Relaxed structures: Rb2LiLuCl6

In Rb2LiLuCl6, one Cl atom in 24 was replaced by O or S. All runs used one cell of 40 atoms, in which the atoms and the lattice relaxed.

Rb2LiLuCl6 (Fm-3m), relaxed in r2SCAN+D3(BJ):
{"group": "Fm-3m", "cell": {"a": 10.171}, "sites": [["Cl", "24e", 0, 0, 0.2483], ["Li", "4a", 0, 0, 0], ["Lu", "4b", 0, 0, 0.5], ["Rb", "8c", 0.25, 0.25, 0.25]]}

O substituting for Cl in Rb2LiLuCl6 (Fm-3m), 1 in 24, spin-polarized, relaxed in r2SCAN:
40
Lattice="10.0734 -0.0039 -0.0011 0.0039 -10.2684 -0.011 0.0011 -0.011 -10.3027" pbc="T T T"
Cl 5.426 -7.737 -10.303
Cl 7.535 -4.817 -10.288
Cl 2.516 -9.963 -10.186
Cl 9.92 -10.276 -7.735
Rb 2.515 -7.753 -7.7
Cl 0.152 -5.137 -7.716
Cl 4.723 -5.102 -7.72
Rb 2.513 -2.434 -7.737
Cl 5.204 -0.034 -7.743
Rb 7.553 -7.621 -7.603
Rb 7.556 -2.621 -7.644
Cl 2.556 -0.011 -5.304
Lu 0.014 -10.268 -5.167
Li 5.038 -10.269 -5.171
Cl 0.09 -7.687 -5.161
Cl 4.945 -7.715 -5.186
Li 0.696 -5.13 -5.152
Lu 4.829 -5.13 -5.165
Cl 7.436 -5.146 -5.188
Cl 0.06 -2.581 -5.164
O 2.655 -5.12 -5.131
Cl 4.977 -2.549 -5.143
Cl 7.534 -10.254 -5.021
Rb 7.541 -7.639 -2.703
Rb 7.546 -2.666 -2.713
Cl 4.916 -10.243 -2.588
Rb 2.512 -7.791 -2.595
Cl 4.789 -5.154 -2.603
Cl 0.101 -5.139 -2.605
Rb 2.519 -2.511 -2.643
Cl 0.134 -0.002 -2.588
Cl 7.589 -0.434 -0.163
Li 10.048 -10.269 -0.023
Cl 9.675 -7.7 -0.011
Cl 2.532 -5.599 -0.035
Lu 0.024 -5.153 -0.007
Li 4.974 -5.144 -0.008
Cl 0.358 -2.604 -0.016
Cl 4.686 -2.569 -0.026
Lu 5.072 -0.013 -0.01

O substituting for Cl in Rb2LiLuCl6 (Fm-3m), 1 in 24, spin-polarized, relaxed in PBEsol:
40
Lattice="9.9912 -0.0042 0.0013 0.0042 -10.1738 -0.0112 -0.0013 -0.0112 -10.1834" pbc="T T T"
Cl 5.379 -7.656 -10.163
Cl 7.458 -4.763 -10.161
Cl 2.49 -9.858 -10.026
Cl 9.804 -10.179 -7.653
Rb 2.484 -2.402 -7.651
Rb 2.49 -7.67 -7.595
Cl 0.143 -5.092 -7.617
Cl 4.641 -5.031 -7.639
Cl 5.198 -0.058 -7.645
Rb 7.495 -7.558 -7.499
Rb 7.504 -2.595 -7.542
Cl 2.543 -0.024 -5.281
Lu 0.019 -10.172 -5.107
Li 5.004 -10.174 -5.11
Cl 4.914 -7.65 -5.149
Cl 0.103 -7.611 -5.098
Li 0.727 -5.08 -5.091
O 2.655 -5.061 -5.06
Lu 4.776 -5.082 -5.103
Cl 7.382 -5.112 -5.128
Cl 0.05 -2.562 -5.11
Cl 4.977 -2.518 -5.062
Cl 7.477 -10.147 -4.92
Rb 7.472 -7.572 -2.672
Rb 7.501 -2.653 -2.698
Cl 4.835 -10.123 -2.566
Rb 2.481 -7.72 -2.566
Cl 0.09 -5.088 -2.584
Cl 4.721 -5.127 -2.559
Rb 2.498 -2.498 -2.639
Cl 0.176 -0.009 -2.549
Cl 7.526 -0.437 -0.204
Cl 9.582 -7.634 -0.016
Cl 2.505 -5.569 -0.035
Lu 0.017 -5.106 -0.006
Li 4.924 -5.094 -0.005
Cl 0.362 -2.575 -0.016
Cl 4.628 -2.55 -0.043
Lu 5.028 -0.012 -0.01
Li 9.963 -0.005 -0.01

O substituting for Cl in Rb2LiLuCl6 (Fm-3m), 1 in 24, spin-polarized, relaxed in r2SCAN+D3(BJ):
40
Lattice="9.9852 -0.0037 -0.0013 0.0037 -10.1719 -0.0123 0.0013 -0.0122 -10.2252" pbc="T T T"
Cl 5.386 -7.652 -10.231
Cl 7.459 -4.76 -10.204
Cl 2.479 -9.853 -10.123
Cl 9.843 -10.178 -7.69
Cl 4.701 -5.061 -7.674
Rb 2.487 -2.423 -7.664
Cl 5.14 -0.028 -7.675
Rb 2.493 -7.684 -7.639
Rb 7.481 -7.547 -7.551
Cl 0.157 -5.089 -7.647
Rb 7.487 -2.593 -7.584
Cl 2.542 -0.018 -5.25
Lu 0.01 -10.171 -5.13
Li 4.994 -10.173 -5.133
Cl 4.903 -7.655 -5.145
Cl 0.09 -7.599 -5.123
Li 0.666 -5.082 -5.112
O 2.621 -5.066 -5.091
Lu 4.793 -5.083 -5.126
Cl 7.397 -5.101 -5.15
Cl 0.051 -2.573 -5.125
Cl 4.945 -2.514 -5.112
Cl 7.454 -10.153 -4.998
Rb 7.477 -7.57 -2.685
Rb 7.477 -2.636 -2.689
Cl 0.117 -10.174 -2.571
Cl 4.884 -10.152 -2.582
Rb 2.489 -7.712 -2.588
Cl 0.099 -5.09 -2.597
Cl 4.767 -5.102 -2.574
Rb 2.493 -2.494 -2.635
Cl 7.53 -0.446 -0.146
Cl 9.581 -7.641 -0.013
Cl 2.521 -5.558 -0.037
Lu 0.025 -5.104 -0.007
Li 4.941 -5.095 -0.007
Cl 0.369 -2.565 -0.015
Cl 4.624 -2.558 -0.025
Lu 5.023 -0.013 -0.011
Li 9.96 -0.004 -0.011

S substituting for Cl in Rb2LiLuCl6 (Fm-3m), 1 in 24, spin-polarized, relaxed in r2SCAN:
{"group": "P4mm", "cell": {"a": 10.271, "c": 10.246}, "sites": [["Cl", "1a", 0, 0, 0.2496], ["Cl", "1a", 0, 0, 0.7511], ["Cl", "1b", 0.5, 0.5, 0.7525], ["Cl", "2c", 0, 0.5, 0.2509], ["Cl", "2c", 0, 0.5, 0.7491], ["Cl", "4e", 0, 0.2496, 0.0002], ["Cl", "4e", 0, 0.2502, 0.5001], ["Cl", "4f", 0.2493, 0.5, 0.4999], ["Cl", "4f", 0.2497, 0.5, 0.9997], ["Li", "1a", 0, 0, 0.9997], ["Li", "1b", 0.5, 0.5, 0.9997], ["Li", "2c", 0, 0.5, 0.4997], ["Lu", "1a", 0, 0, 0.5007], ["Lu", "1b", 0.5, 0.5, 0.5002], ["Lu", "2c", 0, 0.5, 0.0001], ["Rb", "4d", 0.2478, 0.2478, 0.2501], ["Rb", "4d", 0.2507, 0.2507, 0.7505], ["S", "1b", 0.5, 0.5, 0.245]]}

S substituting for Cl in Rb2LiLuCl6 (Fm-3m), 1 in 24, spin-polarized, relaxed in PBEsol:
{"group": "P4mm", "cell": {"a": 10.173, "c": 10.142}, "sites": [["Cl", "1a", 0, 0, 0.2488], ["Cl", "1a", 0, 0, 0.7519], ["Cl", "1b", 0.5, 0.5, 0.7528], ["Cl", "2c", 0, 0.5, 0.2517], ["Cl", "2c", 0, 0.5, 0.7485], ["Cl", "4e", 0, 0.249, 0], ["Cl", "4e", 0, 0.2509, 0.5003], ["Cl", "4f", 0.2487, 0.5, 0.4993], ["Cl", "4f", 0.2505, 0.5, 0.0003], ["Li", "1a", 0, 0, 0], ["Li", "1b", 0.5, 0.5, 0.9997], ["Li", "2c", 0, 0.5, 0.4997], ["Lu", "1a", 0, 0, 0.5007], ["Lu", "1b", 0.5, 0.5, 0.4993], ["Lu", "2c", 0, 0.5, 0.0004], ["Rb", "4d", 0.2485, 0.2485, 0.2501], ["Rb", "4d", 0.2504, 0.2504, 0.7504], ["S", "1b", 0.5, 0.5, 0.244]]}

S substituting for Cl in Rb2LiLuCl6 (Fm-3m), 1 in 24, spin-polarized, relaxed in r2SCAN+D3(BJ):
{"group": "P4mm", "cell": {"a": 10.186, "c": 10.169}, "sites": [["Cl", "1a", 0, 0, 0.2487], ["Cl", "1a", 0, 0, 0.7523], ["Cl", "1b", 0.5, 0.5, 0.7534], ["Cl", "2c", 0, 0.5, 0.2519], ["Cl", "2c", 0, 0.5, 0.7482], ["Cl", "4e", 0, 0.2484, 0.0002], ["Cl", "4e", 0, 0.2514, 0.5003], ["Cl", "4f", 0.2482, 0.5, 0.4999], ["Cl", "4f", 0.2509, 0.5, 0.9998], ["Li", "1a", 0, 0, 0.9998], ["Li", "1b", 0.5, 0.5, 0.9991], ["Li", "2c", 0, 0.5, 0.4998], ["Lu", "1a", 0, 0, 0.5008], ["Lu", "1b", 0.5, 0.5, 0.5001], ["Lu", "2c", 0, 0.5, 0.0001], ["Rb", "4d", 0.248, 0.248, 0.25], ["Rb", "4d", 0.2505, 0.2505, 0.7502], ["S", "1b", 0.5, 0.5, 0.2441]]}
